Relaxed structures: BiSI

Films of BiSI with (010) faces were cut to different thicknesses. Each has the bulk's composition, and bare surfaces. The in-plane lattice was held at the bulk's, and all atoms relaxed.

BiSI (Pnma), relaxed in PBEsol (VASP):
{"group": "Pnma", "cell": {"a": 8.451, "b": 4.129, "c": 10.278}, "sites": [["Bi", "4c", 0.1332, 0.75, 0.1238], ["I", "4c", 0.0138, 0.75, 0.6708], ["S", "4c", 0.1621, 0.25, 0.9508]]}

The (010) surface of BiSI (Pnma), 4.2 Å film, relaxed in PBEsol (VASP):
12
Lattice="10.2853 0 0 0 8.4536 0 0 0 15.0796" pbc="T T F"
S 9.714 0.469 5.891
S 5.714 4.696 5.891
I 3.542 0.779 6.371
I 1.601 5.006 6.371
Bi 5.95 2.628 7.402
Bi 9.478 6.854 7.402
Bi 0.807 1.599 7.677
Bi 4.335 5.826 7.677
I 8.685 3.448 8.709
I 6.743 7.674 8.709
S 4.572 3.758 9.188
S 0.571 7.985 9.188

The (010) surface of BiSI (Pnma), 6.2 Å film, relaxed in PBEsol (VASP):
18
Lattice="10.2853 0 0 0 8.4536 0 0 0 17.1593" pbc="T T F"
S 9.829 1.363 6.429
S 5.599 5.59 6.429
I 1.946 3.931 6.59
I 3.196 8.158 6.59
Bi 6.402 3.328 6.682
Bi 9.026 7.555 6.682
Bi 1.392 1.321 8.58
S 4.71 2.873 8.58
I 8.675 4.049 8.58
Bi 3.751 5.548 8.58
S 0.432 7.099 8.58
I 6.753 8.276 8.58
Bi 6.402 3.328 10.477
Bi 9.026 7.555 10.477
I 1.946 3.931 10.57
I 3.196 8.158 10.57
S 9.829 1.363 10.731
S 5.599 5.59 10.731

The (010) surface of BiSI (Pnma), 8.3 Å film, relaxed in PBEsol (VASP):
24
Lattice="10.2853 0 0 0 8.4536 0 0 0 19.2389" pbc="T T F"
S 9.709 1.061 6.258
S 5.719 5.288 6.258
I 1.816 3.868 6.393
I 3.327 8.095 6.393
Bi 6.556 3.001 6.983
Bi 8.872 7.228 6.983
Bi 1.258 1.067 8.071
Bi 3.885 5.294 8.071
S 4.712 2.808 8.703
I 8.589 4.204 8.718
S 0.431 7.035 8.703
I 6.839 8.43 8.718
I 3.447 0.023 10.521
S 9.855 1.419 10.536
I 1.696 4.25 10.521
S 5.573 5.646 10.536
Bi 6.4 3.16 11.168
Bi 9.027 7.387 11.168
Bi 1.413 1.226 12.256
Bi 3.73 5.453 12.256
I 6.958 0.358 12.846
I 8.47 4.585 12.846
S 4.566 3.165 12.981
S 0.577 7.392 12.981
